Crystal record: Pd6Au2ZnCd3 (I4mm)

Pd6Au2ZnCd3 was modelled from Pd3AuZn2 (P4/mmm) by replacing 75% of the Zn by Cd in an ordered pattern.

How was it computed?
Structure relaxed by r2SCAN in our DFT code. Relaxed separately: the hybrid HSE06 (our DFT code) and PBEsol (our DFT code).

Computing times, on virtual CPUs of a shared AMD EPYC server
Method | k-points | One run
r2SCAN (our DFT code) | 8×8×8 | 3 min on 1 CPU
r2SCAN (VASP) | 8×8×8 | not given
PBEsol (our DFT code) | 8×8×8 | 1.9 min on 1 CPU
MS-PBEl (VASP) | 8×8×8 | not given
HSE06 (our DFT code) | 8×8×8 | 93 s on 16 CPUs
One run is the wall time to compute the 12-atom cell from scratch, at fixed geometry with those k-points, plus any analysis of its bands, orbitals and charges, which differs between methods.

HSE06 tends to make a metal's bands too wide and its moments too large, so a GGA is often nearer to measurement. The density of states is a broadened average over interpolated bands, and can be 20% or more from the value at the Fermi level itself. The k-mesh alone can make changes of about 3% in the density of states, so its trend here is hardly resolved.

Where are the atoms?
The crystal is tetragonal (I4mm). Its primitive cell in fractional coordinates:
a, b, c = 4.273, 4.273, 11.062 Å; α, β, γ = 101.14°, 101.14°, 90°
Cd 0.0825 0.5825 0.165
Cd 0.5827 0.0827 0.1655
Cd 0.4157 0.9157 0.8314
Zn 0.9144 0.4144 0.8287
Pd 0.9949 0.9949 0.9898
Pd 0.4949 0.4949 0.9898
Pd 0.1668 0.1668 0.3336
Pd 0.6668 0.6668 0.3336
Pd 0.3384 0.3384 0.6769
Pd 0.8384 0.8384 0.6769
Au 0.2521 0.7521 0.5043
Au 0.7523 0.2523 0.5045

What is known of its stability?
At 0 K, r2SCAN finds no imaginary vibration at the zone centre. Its r2SCAN energy of mixing from Pd3AuZn2 and Pd3AuCd2 in the P4/mmm structure is +18 meV/atom.

What does the calculation predict?
Method | Formation energy (eV/atom) | Volume per atom (Å³) | Bulk modulus (GPa) | Density of states within 0.4 eV of E_F (states/eV per atom)
r2SCAN | −0.375 | 16.19 | n/a | 0.24
HSE06 | −0.475 | 16.34 | n/a | 0.20
PBEsol | −0.341 | 15.79 | 156 | 0.27

It has no band gap in r2SCAN. It has none in HSE06 either. With 11×11×11 k-points in place of 8×8×8, r2SCAN gives a density of states within 0.4 eV of E_F of 0.26 states/eV per atom.